Computed properties of In3Al2B3P8 (P222)

In3Al2B3P8 was built from Ga3Al2B3P8 (P222; itself made from Ga3AlN4 by substitution) by replacing Ga by In.

Method
Structure relaxed by r2SCAN in the program VASP. Also run on that structure: the hybrid HSE06 (VASP). Relaxed separately: PBEsol (VASP).

Computing times, on virtual CPUs of a shared Intel Xeon server
Method | k-points | One run
r2SCAN (VASP) | 5×5×2 | 3.4 min on 2 CPUs
PBEsol (VASP) | 5×5×2 | 3.7 min on 1 CPU
MS2 (VASP) | 5×5×2 | 4.3 min on 2 CPUs
MGGAC (VASP) | 5×5×2 | 16 min on 1 CPU
HSE06 (VASP) | 3×3×1 | 1.9 min on 6 CPUs
DD-RSH-CAM (VASP) | 3×3×1 | 2.6 min on 6 CPUs
One run is the wall time to compute the 16-atom cell from scratch, at fixed geometry with those k-points, plus any analysis of its bands, orbitals and charges, which differs between methods. One run of DD-RSH-CAM (VASP) leaves out the run for its permittivity.

The formation energy's elemental references include orthorhombic P.

Structure
The crystal is orthorhombic (P222). Its primitive cell in extended XYZ format, in Å:
16
Lattice="5.2178 0 0 0 5.2612 0 0 0 10.8034" pbc="T T T"
B 2.609 0 0
B 0 2.631 0
B 2.609 0 5.402
Al 0 0 8.196
Al 0 0 2.607
P 3.992 1.307 1.06
P 1.226 3.954 1.06
P 3.992 3.954 9.743
P 1.226 1.307 9.743
P 3.765 1.047 6.666
P 1.452 4.214 6.666
P 3.765 4.214 4.137
P 1.452 1.047 4.137
In 2.609 2.631 8.175
In 0 2.631 5.402
In 2.609 2.631 2.628

Properties
Band gap (eV): r2SCAN gives 0.75, HSE06 gives 1.25, PBEsol gives 0.41
Formation energy (eV/atom): r2SCAN gives −0.202, PBEsol gives −0.104
Volume per atom (Å³): r2SCAN gives 18.54, PBEsol gives 18.29
Harmonic-mean electron mass (m_e): PBEsol gives 0.364
Harmonic-mean hole mass (m_e): r2SCAN gives 0.26, PBEsol gives 0.24

In r2SCAN the gap is nearly direct; the valence edge is mainly P p.

Stability
At 0 K, the machine-learned potential MACE-MPA-0 finds no imaginary vibration in a supercell of 64 atoms.